Crystal record: Ti6GaN (R-3)

The starting structure is a calculated one from the Alexandria database (agm003762358).

How was it computed?
We optimised the atoms and lattice with plane-wave r2SCAN in our DFT code, keeping the symmetry. For comparison we relaxed it with PBEsol (our DFT code).

Computing times, on virtual CPUs of a shared AMD EPYC server
Method | k-points | One run
r2SCAN (our DFT code) | 8×8×8 | 36 s on 1 CPU
PBEsol (our DFT code) | 8×8×8 | 41 s on 1 CPU
LAK (VASP) | 8×8×8 | not given
HSE06 (our DFT code) | 7×7×7 | 53 s on 6 CPUs
PBEsol+DMFT (w2dynamics) | 8×8×8 | not given
One run is the wall time to compute the 8-atom cell from scratch, at fixed geometry with those k-points, plus any analysis of its bands, orbitals and charges, which differs between methods. DMFT's k-points and times are for primitive cells, which can have fewer atoms, and one run covers its bands and all the iterations of its loop.

The resistivity is only the part that phonons cause in a perfect, ordered crystal, by the Boltzmann equation with harmonic phonons and no thermal expansion. In tests, half of 74 compounds measured 1.1 to 2 times r2SCAN's value, or 1.2 to 2.1 times PBEsol's, in part from their defects. A quarter measured more, carbides often several times as much, and a few about a third less than was computed. With a mean free path under about 3 nm a real metal's resistivity begins to saturate. That is left out, and may be why PBEsol puts titanium's and vanadium's about 25% high. Vanadium's is 60% high in r2SCAN, which makes its coupling too strong. The mean over directions is the inverse of the mean conductivity, and is near a polycrystal's value.

Where are the atoms?
data_Ti6GaN
_symmetry_space_group_name_H-M 'R-3'
_symmetry_Int_Tables_number 148
_cell_length_a 7.781
_cell_length_b 7.781
_cell_length_c 6.948
_cell_angle_alpha 90
_cell_angle_beta 90
_cell_angle_gamma 120
loop_
_atom_site_label
_atom_site_fract_x
_atom_site_fract_y
_atom_site_fract_z
N1 0 0 0.5
Ti1 0.2491 0.414 0.007
Ga1 0 0 0

What does the calculation predict?
Property | Method and value
Formation energy (eV/atom) | r2SCAN gives −0.680, PBEsol gives −0.667
Volume per atom (Å³) | r2SCAN gives 15.18, PBEsol gives 14.79
Resistivity from phonons at 300 K (mean over directions), in μΩ cm | r2SCAN gives 85.9, PBEsol gives 97.1
Bulk modulus (GPa) | PBEsol gives 138

It has no band gap in r2SCAN, and the states at the Fermi level are mainly Ti d. It has none in HSE06 either. Dynamical mean-field theory (PBEsol+DMFT in w2dynamics; U = 4.6 eV and J = 0.57 eV on Ti d; a static U of 6 eV on N p) describes the paramagnet at 600 K. Such results depend on U and J, and some true Mott insulators stay metals. The paramagnet is a Fermi liquid. It has a mass enhancement of 1.3 and no large unscreened d moment.

What is known of its stability?
At 0 K, r2SCAN finds no imaginary vibration in a supercell of 64 atoms.